Relaxed structures: HfSnC2O8

In HfSnC2O8 at 1.5 GPa, every Sn atom was replaced by Ti or Mo. Each began in the structure of HfSnC2O8, and the atoms and the lattice relaxed at 1.5 GPa within its symmetry.

HfMoC2O8 (I-4m2), at 1.5 GPa, relaxed in PBEsol (Quantum ESPRESSO):
{"group": "I-4m2", "cell": {"a": 6.38, "c": 5.332}, "sites": [["C", "2b", 0, 0, 0.5], ["C", "2d", 0, 0.5, 0.75], ["Hf", "2c", 0, 0.5, 0.25], ["Mo", "2a", 0, 0, 0], ["O", "8i", 0, 0.1666, 0.3315], ["O", "8i", 0, 0.3304, 0.9158]]}
